Computed properties of Sc5Pt4In (P4/mmm)

This crystal was modelled from Sc5Pt4Ga (P4/mmm) by replacing Ga by In.

How was it computed?
r2SCAN: meta-GGA DFT (VASP), gave the structure
HSE06: hybrid DFT (VASP), at the r2SCAN geometry
PBEsol: plane-wave DFT (GPAW), relaxed for itself
PET-OMat-S: machine-learned potential, relaxed for itself

Computing times, on virtual CPUs of a shared AMD EPYC server
Method | k-points | One run
r2SCAN (VASP) | 10×10×2 | not given
r2SCAN (GPAW) | 10×10×2 | 6 min on 8 CPUs
PBEsol (GPAW) | 10×10×2 | 3.6 min on 8 CPUs
r2SCAN+rVV10 (VASP) | 10×10×2 | not given
MS-B86bl (VASP) | 10×10×2 | not given
HSE06 (VASP) | 10×10×2 | not given
PET-OMat-S | n/a | under 1 s on 1 CPU
One run is the wall time to compute the 10-atom cell from scratch, at fixed geometry with those k-points, plus any analysis of its bands, orbitals and charges, which differs between methods. HSE06 (VASP) takes its exact exchange from every second k-point along each axis.

HSE06 tends to make a metal's bands too wide and its moments too large, so a GGA is often nearer to measurement. The density of states is a broadened average over interpolated bands, and can be 20% or more from the value at the Fermi level itself.

Where are the atoms?
data_Sc5Pt4In
_symmetry_space_group_name_H-M 'P4/mmm'
_symmetry_Int_Tables_number 123
_cell_length_a 3.329
_cell_length_b 3.329
_cell_length_c 16.909
_cell_angle_alpha 90
_cell_angle_beta 90
_cell_angle_gamma 90
loop_
_atom_site_label
_atom_site_fract_x
_atom_site_fract_y
_atom_site_fract_z
Sc1 0 0 0
Sc2 0 0 0.1912
Sc3 0 0 0.3801
In1 0.5 0.5 0.5
Pt1 0.5 0.5 0.0955
Pt2 0.5 0.5 0.2889

What does the calculation predict?
Property | r2SCAN | HSE06 | PBEsol | PET-OMat-S
Formation energy (eV/atom) | −1.165 | n/a | −1.059 | −1.068
Volume per atom (Å³) | 18.74 | n/a | 18.20 | 19.03
Bulk modulus (GPa) | n/a | n/a | n/a | 110
Density of states at E_F (states/eV per atom) | 0.51 | 0.35 | 0.62 | n/a

It has no band gap in r2SCAN, and the states at the Fermi level are mainly Sc d and Pt d. It has none in HSE06 either. With 14×14×3 k-points in place of 10×10×2, r2SCAN gives a density of states at E_F of 0.57 states/eV per atom.

What is known of its stability?
At 0 K, PET-OMat-S finds it unstable, with imaginary vibration in a supercell of 40 atoms (down to 26i cm⁻¹).